Crystal record: Cs6NiO4 (P63mc)

The starting structure is that of K6MgO4 (P63mc), with Mg replaced by Ni, and K replaced by Cs.

VASP relaxed the atoms and the lattice in PBE+U, with PBE PAW potentials (O, Ni_pv, Cs_sv), a 520 eV cutoff, Gaussian smearing of 0.05 eV, U = 6.2 eV on Ni d and 3×3×3 k-points along the computed cell's own vectors. r2SCAN was run once at that geometry, with no U, from the same starting spins. The spins are collinear and spin–orbit coupling is left out, so no moment has an orbital part. An atom's moment is the part within a sphere round it, so the atoms' moments needn't add up to the cell's. In a test, such moments on V to Ni lay typically 0.2 to 0.4 μB from measured ordered moments. In a test, a search of spin orders like the one below ended with antiparallel spins for three in four known antiferromagnets, and with parallel ones for seven in eight ferromagnets.

Computing times, on virtual CPUs of a shared Intel Xeon server
Method | k-points | Work | Runs | Total CPU time
PBE+U (VASP) | 3×3×3 | 1 cell of 22 atoms, relaxed | 3 | 83 min
r2SCAN (VASP) | 3×3×3 | 1 cell of 22 atoms, fixed geometry | 1 | 51 min
A total includes any relaxation, mostly from another method's geometry, and further runs for band edges, spin states, other properties or references, whose cells and meshes can differ.

A machine-learned potential finds that the relaxed structure, once disturbed, distorts and gains about 27 meV per atom or more. The PBE+U formation energy is against the pure elements, each relaxed by the same method but with no U on Ni. It includes the fitted corrections of Wang et al. (2021) that the Materials Project uses: −0.687 eV for each O and −2.541 eV for each Ni. In a test on known compounds, such values lay typically 0.05 eV per atom from measured enthalpies, and over 0.18 in one case of ten. It doesn't show whether the crystal is stable against other compounds.

The crystal is hexagonal (P63mc). Its 22-atom cell in extended XYZ format, in Å:
22
Lattice="10.3954 0 0 -5.1977 9.0027 0 0 0 7.0028" pbc="T T T"
O 5.198 3.001 3.659
O 0 6.002 0.157
O 0 4.057 4.369
O 6.881 2.029 0.868
O 3.514 2.029 0.868
O 1.684 6.974 4.369
O -1.684 6.974 4.369
O 5.198 4.945 0.868
Ni 5.198 3.001 1.651
Ni 0 6.002 5.153
Cs 3.347 4.069 5.94
Cs 0 8.138 2.439
Cs 7.048 4.069 5.94
Cs -1.85 4.933 2.439
Cs 1.85 4.933 2.439
Cs 5.198 0.864 5.94
Cs 0 2.876 6.701
Cs 7.905 1.438 3.2
Cs 2.491 1.438 3.2
Cs 2.707 7.565 6.701
Cs -2.707 7.565 6.701
Cs 5.198 6.127 3.2

Spin moments in μB, in the same order of atoms:
PBE+U: 0.05 0.05 0.03 0.03 0.03 0.03 0.03 0.03 1.78 1.78 0.00 0.00 0.00 0.00 0.00 0.00 0.00 0.00 0.00 0.00 0.00 0.00
r2SCAN: 0.10 0.10 0.07 0.07 0.07 0.07 0.07 0.07 1.62 1.62 0.00 0.00 0.00 0.00 0.00 0.00 0.00 0.00 0.00 0.00 0.00 0.00

Net spin moment of the 22-atom cell: PBE+U gives 4.00 μB, r2SCAN gives 4.00 μB
Formation energy: PBE+U gives −1.135 eV/atom
Volume: PBE+U gives 29.79 Å³ per atom

In PBE+U the state given has parallel spins, and a gap at the computed k-points. Its spins started with sizes of 3 μB on Ni. The crystal was first relaxed from a start with parallel spins, and one other pattern of signs was then tried at that geometry. The first state is the one given. The other had antiparallel spins that cancel, and lay within 1 meV per atom of Ni of it, above or below. So small a difference leaves the true order open. The relaxation kept the symmetry of the atoms and their starting spins. Any distortions of under 0.02 Å were then averaged out.